Relaxed structures: NaLi2Sc3N3Cl3

Biaxial strain was applied to NaLi2Sc3N3Cl3 in the (010) plane. Positive strain is tensile. Indices refer to the conventional cell of the ordered crystal (Cm). On the hexagonal axes of the simpler crystal in which Li and Na aren't told apart, (010) is of the type {11-20}. The atoms and the rest of the lattice relaxed, so that the only stress is the imposed one.

NaLi2Sc3N3Cl3 (Cm), -1.2% biaxial strain in the (010) plane, relaxed in PBEsol:
{"group": "Cm", "cell": {"a": 5.688, "b": 10.026, "c": 6.347, "beta": 107.37}, "sites": [["Cl", "2a", 0.4189, 0, 0.2323], ["Cl", "4b", 0.4064, 0.3292, 0.2319], ["Li", "4b", 0.1928, 0.3321, 0.5846], ["N", "2a", 0.4217, 0.5, 0.7831], ["N", "4b", 0.4325, 0.1707, 0.7807], ["Na", "2a", 0.1725, 0, 0.525], ["Sc", "2a", 0.1383, 0.5, 0.9211], ["Sc", "4b", 0.1426, 0.1655, 0.922]]}

NaLi2Sc3N3Cl3 (Cm), +1.2% biaxial strain in the (010) plane, relaxed in PBEsol:
{"group": "Cm", "cell": {"a": 5.826, "b": 9.924, "c": 6.502, "beta": 107.37}, "sites": [["Cl", "2a", 0.4143, 0, 0.2246], ["Cl", "4b", 0.4045, 0.3303, 0.2246], ["Li", "4b", 0.201, 0.3331, 0.5936], ["N", "2a", 0.4184, 0.5, 0.7845], ["N", "4b", 0.4306, 0.171, 0.7836], ["Na", "2a", 0.1759, 0, 0.5242], ["Sc", "2a", 0.1367, 0.5, 0.9208], ["Sc", "4b", 0.1412, 0.1652, 0.9211]]}

NaLi2Sc3N3Cl3 (Cm), +2.4% biaxial strain in the (010) plane, relaxed in PBEsol:
{"group": "Cm", "cell": {"a": 5.895, "b": 9.881, "c": 6.579, "beta": 107.37}, "sites": [["Cl", "2a", 0.4217, 0.5, 0.7796], ["Cl", "4b", 0.4301, 0.1692, 0.7792], ["Li", "4b", 0.1276, 0.3335, 0.4016], ["N", "2a", 0.4164, 0, 0.2145], ["N", "4b", 0.4036, 0.3289, 0.2149], ["Na", "2a", 0.1554, 0, 0.4765], ["Sc", "2a", 0.1977, 0.5, 0.0794], ["Sc", "4b", 0.193, 0.1651, 0.0792]]}

NaLi2Sc3N3Cl3 (Cm), +2.4% biaxial strain in the (010) plane, other dimensions held, relaxed in PBEsol:
{"group": "Cm", "cell": {"a": 5.895, "b": 9.972, "c": 6.579, "beta": 107.37}, "sites": [["Cl", "2a", 0.4221, 0.5, 0.7803], ["Cl", "4b", 0.4301, 0.1692, 0.7798], ["Li", "4b", 0.1291, 0.3332, 0.4013], ["N", "2a", 0.4154, 0, 0.2136], ["N", "4b", 0.4024, 0.3288, 0.2143], ["Na", "2a", 0.1566, 0, 0.4768], ["Sc", "2a", 0.1974, 0.5, 0.0797], ["Sc", "4b", 0.1927, 0.1651, 0.0794]]}
